GaSnTe2 (P4/mmm)

This crystal was modelled from InSnTe2 (P4/mmm; itself made from InTe by substitution) by replacing In by Ga.

The geometry is from r2SCAN (VASP, 450 eV cutoff) under symmetry constraints. Values from PBEsol (VASP), the machine-learned potential PET-OMat-S and LAK (VASP) follow a separate relaxation.

Computing times, on virtual CPUs of a shared Intel Xeon server
Method | k-points | One run
r2SCAN (VASP) | 8×8×6 | not given
r2SCAN (GPAW) | 8×8×6 | 2 min on 4 CPUs
PBEsol (VASP) | 8×8×6 | not given
LAK (VASP) | 8×8×6 | not given
PET-OMat-S | n/a | under 1 s on 1 CPU
One run is the wall time to compute the 4-atom cell from scratch, at fixed geometry with those k-points, plus any analysis of its bands, orbitals and charges, which differs between methods.

The Fermi velocity is from interpolated bands, which at times puts it 10 to 20% too low. The density of states is a broadened average over interpolated bands, and can be 20% or more from the value at the Fermi level itself.

{"space_group": "P4/mmm (No. 123)", "abc_angstrom": [4.344, 4.344, 6.137], "angles": [90, 90, 90], "sites": [["Ga", "1a", 0, 0, 0], ["Sn", "1d", 0.5, 0.5, 0.5], ["Te", "1b", 0, 0, 0.5], ["Te", "1c", 0.5, 0.5, 0]]}

At 0 K, r2SCAN finds no imaginary vibration at the zone centre.

Property | r2SCAN | PBEsol | PET-OMat-S | LAK
Formation energy (eV/atom) | −0.191 | −0.205 | −0.224 | −0.092
Volume per atom (Å³) | 28.96 | 27.96 | 29.69 | 31.51
Bulk modulus (GPa) | n/a | 49 | 44 | n/a
Density of states at E_F (states/eV per atom) | 0.50 | 0.51 | n/a | 0.44
Highest phonon at Γ (cm⁻¹) | 86 | 103 | 82 | n/a
Mean Fermi velocity (10⁵ m/s) | 6.1 | 5.9 | n/a | 6.6

It has no band gap in r2SCAN, and the states at the Fermi level are mainly Te p and Ga s.